Relaxed structures: MoCu

Films of MoCu were cut with (110) or (101) faces. Each has the bulk's composition, and bare surfaces. Indices refer to the conventional cell of the ordered crystal (P4/mmm). On the cubic axes of the simpler crystal in which Cu and Mo aren't told apart, (110) is of the type {100} and (101) is of the type {111}. The in-plane lattice was held at the bulk's, and all atoms relaxed.

MoCu (P4/mmm), relaxed in r2SCAN+SOC (our DFT code):
{"group": "P4/mmm", "cell": {"a": 2.57, "c": 4.109}, "sites": [["Cu", "1a", 0, 0, 0], ["Mo", "1d", 0.5, 0.5, 0.5]]}

The (110) surface of MoCu (P4/mmm), 9.0 Å film, relaxed in r2SCAN (our DFT code):
10
Lattice="4.1069 0 0 0 3.6345 0 0 0 20.2141" pbc="T T F"
Mo 2.053 0 6.555
Cu 0 1.817 6.588
Mo 2.053 1.817 8.228
Cu 0 0 8.323
Mo 2.053 0 10.107
Cu 0 1.817 10.107
Cu 0 0 11.891
Mo 2.053 1.817 11.986
Cu 0 1.817 13.627
Mo 2.053 0 13.659

The (110) surface of MoCu (P4/mmm), 9.0 Å film, relaxed in PBEsol (our DFT code):
10
Lattice="4.066 0 0 0 3.6227 0 0 0 20.2141" pbc="T T F"
Mo 2.033 0 6.565
Cu 0 1.811 6.588
Mo 2.033 1.811 8.237
Cu 0 0 8.326
Mo 2.033 0 10.107
Cu 0 1.811 10.107
Cu 0 0 11.889
Mo 2.033 1.811 11.977
Mo 2.033 0 13.649
Cu 0 1.811 13.626

The (110) surface of MoCu (P4/mmm), 9.0 Å film, relaxed in r2SCAN+SOC (our DFT code):
10
Lattice="4.1081 0 0 0 3.6351 0 0 0 20.2141" pbc="T T F"
Mo 2.054 0 6.553
Cu 0 1.818 6.587
Mo 2.054 1.818 8.229
Cu 0 0 8.322
Mo 2.054 0 10.107
Cu 0 1.818 10.107
Cu 0 0 11.892
Mo 2.054 1.818 11.986
Cu 0 1.818 13.627
Mo 2.054 0 13.661

The (110) surface of MoCu (P4/mmm), 9.0 Å film, relaxed in LDA (CP2K):
10
Lattice="4.0404 0 0 0 3.6038 0 0 0 20.2141" pbc="T T F"
Mo 2.02 0 6.577
Cu 0 1.802 6.61
Mo 2.02 1.802 8.248
Cu 0 0 8.338
Mo 2.02 0 10.107
Cu 0 1.802 10.107
Cu 0 0 11.876
Mo 2.02 1.802 11.966
Mo 2.02 0 13.638
Cu 0 1.802 13.604

The (101) surface of MoCu (P4/mmm), 8.7 Å film, relaxed in r2SCAN (our DFT code):
8
Lattice="4.8448 0 0 0 2.57 0 0 0 19.496" pbc="T T F"
Cu 3.485 0 6.49
Mo 1.074 1.285 6.546
Mo 4.618 1.285 8.596
Cu 2.191 0 8.697
Cu 0.734 0 10.799
Mo 3.151 1.285 10.9
Mo 1.851 1.285 12.95
Cu 4.284 0 13.006

The (101) surface of MoCu (P4/mmm), 8.7 Å film, relaxed in PBEsol (our DFT code):
8
Lattice="4.8056 0 0 0 2.5617 0 0 0 19.496" pbc="T T F"
Cu 3.493 0 6.501
Mo 1.103 1.281 6.563
Mo 4.583 1.281 8.604
Cu 2.179 0 8.702
Cu 0.722 0 10.794
Mo 3.123 1.281 10.892
Mo 1.798 1.281 12.933
Cu 4.213 0 12.995

The (101) surface of MoCu (P4/mmm), 8.7 Å film, relaxed in r2SCAN+SOC (our DFT code):
8
Lattice="4.846 0 0 0 2.5704 0 0 0 19.496" pbc="T T F"
Cu 3.489 0 6.489
Mo 1.078 1.285 6.547
Mo 4.618 1.285 8.596
Cu 2.192 0 8.697
Cu 0.734 0 10.799
Mo 3.153 1.285 10.9
Mo 1.847 1.285 12.949
Cu 4.283 0 13.007

The (101) surface of MoCu (P4/mmm), 8.7 Å film, relaxed in LDA (CP2K):
8
Lattice="4.7768 0 0 0 2.5483 0 0 0 19.496" pbc="T T F"
Cu 3.479 0 6.52
Mo 1.109 1.274 6.575
Mo 4.555 1.274 8.612
Cu 2.166 0 8.707
Cu 0.717 0 10.789
Mo 3.105 1.274 10.884
Mo 1.774 1.274 12.921
Cu 4.181 0 12.976
